NaTlCl4 (I41/a)

NaTlCl4 was built from KTlCl4 (I41/a) by replacing K by Na.

Method
PBEsol: plane-wave DFT (VASP), gave the structure
HSE06: hybrid DFT (VASP), at the PBEsol geometry
PET-OMAD-S: machine-learned potential, relaxed for itself
TM: meta-GGA DFT (VASP), relaxed for itself

Computing times, on virtual CPUs of a shared Intel Xeon server
Method | k-points | One run
PBEsol (VASP) | 4×4×4 | not given
TM (VASP) | 4×4×4 | not given
r2SCAN (GPAW) | 4×4×4 | 11 min on 8 CPUs
PBEsol0 (VASP) | 2×2×2 | not given
HSE06 (VASP) | 2×2×2 | not given
HSE06+BSE (VASP) | 4×4×4 | not given
PET-OMAD-S | n/a | under 1 s on 1 CPU
One run is the wall time to compute the 12-atom cell from scratch, at fixed geometry with those k-points, plus any analysis of its bands, orbitals and charges, which differs between methods. The time of a method with +BSE in its name includes its semilocal bands and screening, but not the run whose gap it borrows.

Spin-orbit coupling is left out of the properties listed below, though the crystal holds Tl. TM is Tao and Mo's meta-GGA, which comes from an expansion of the density matrix. TM typically makes a semiconductor's gap 1.0 eV too narrow.

Structure
The crystal is tetragonal (I41/a). Its primitive cell in POSCAR format:
NaTlCl4
1.0
0 0 6.5456
0 -6.5456 0
7.3218 3.2728 3.2728
Cl Na Tl
8 2 2
Direct
0.5985 0.9749 0.3272
0.1515 0.7751 0.1728
0.3978 0.1515 0.8272
0.3522 0.5985 0.6728
0.0743 0.3522 0.3272
0.6757 0.3978 0.1728
0.7751 0.6757 0.8272
0.9749 0.0743 0.6728
0.75 0.75 0.5
0 0 0
0.25 0.25 0.5
0.5 0.5 0

Na has 8 Cl at 2.86 to 3.11 Å; Tl has 4 Cl at 2.46 Å.

Properties
Property | PBEsol | HSE06 | PET-OMAD-S | TM
Band gap (eV) | 2.00 | 3.40 | n/a | 2.22
Formation energy (eV/atom) | −1.085 | n/a | −1.081 | −1.175
Volume per atom (Å³) | 26.14 | n/a | 26.29 | 25.57
Bulk modulus (GPa) | 18 | n/a | 17 | n/a
Harmonic-mean electron mass (m_e) | 0.447 | n/a | n/a | 0.467
Long-wavelength refractive index | 1.91 | n/a | n/a | n/a

In PBEsol the gap is direct; the valence edge is mainly Cl p; the conduction edge is mainly Cl p and Tl s. Excitons were added by the Bethe-Salpeter equation (HSE06+BSE, in VASP), on r2SCAN bands moved rigidly to the gap of HSE06. In tests, such excitons' binding energies lay 10 to 90% above those of published calculations. The ions are held still. In a polar crystal their screening weakens the real binding, at times severalfold if it is well under 1 eV. HSE06's gap is often 1 to 3 eV too narrow in a wide-gap crystal, and about 1 eV in a thin film, which puts the excitons too low by as much, and an index up to 15% too high. In HSE06+BSE, the lowest direct exciton's binding energy is 0.93 eV and the lowest bright exciton's energy is 2.47 eV. The binding energy counts from the smallest direct gap, and that exciton is bright.

Stability
At 0 K, PBEsol finds no imaginary vibration at the zone centre.